Monoclinic Sn2TaTe6 from first principles

Sn2TaTe6 was modelled from Zr2TaTe6 (C2/m) by replacing Zr by Sn.

Method
The geometry is from r2SCAN+rVV10 (VASP, 450 eV cutoff) under symmetry constraints. Values from rev-vdW-DF2 (VASP) follow a separate relaxation.

Computing times, on virtual CPUs of a shared AMD EPYC server
Method | k-points | One run
r2SCAN+rVV10 (VASP) | 8×8×4 | 3.3 min on 6 CPUs
rev-vdW-DF2 (VASP) | 8×8×4 | 2.4 min on 4 CPUs
One run is the wall time to compute the 9-atom cell from scratch, at fixed geometry with those k-points, plus any analysis of its bands, orbitals and charges, which differs between methods.

The cell's proportions changed by 22% as it relaxed. The density of states is a broadened average over interpolated bands, and can be 20% or more from the value at the Fermi level itself.

Structure
The crystal is monoclinic (C2/m). Its primitive cell in fractional coordinates:
a, b, c = 3.929, 7.747, 9.796 Å; α, β, γ = 101.36°, 90°, 104.69°
Sn 0.6718 0.3436 0.3364
Sn 0.3282 0.6564 0.6636
Te 0.983 0.966 0.7117
Te 0.017 0.034 0.2883
Te 0.6827 0.3653 0.6439
Te 0.3173 0.6347 0.3561
Te 0.6365 0.273 0.0179
Te 0.3635 0.727 0.9821
Ta 0 0 0

Properties
Property | Method and value
Formation energy (eV/atom) | r2SCAN+rVV10 gives −0.221, rev-vdW-DF2 gives −0.170
Volume per atom (Å³) | r2SCAN+rVV10 gives 31.37, rev-vdW-DF2 gives 30.71
Density of states at E_F (states/eV per atom) | r2SCAN+rVV10 gives 0.36, rev-vdW-DF2 gives 0.51

It has no band gap in r2SCAN+rVV10.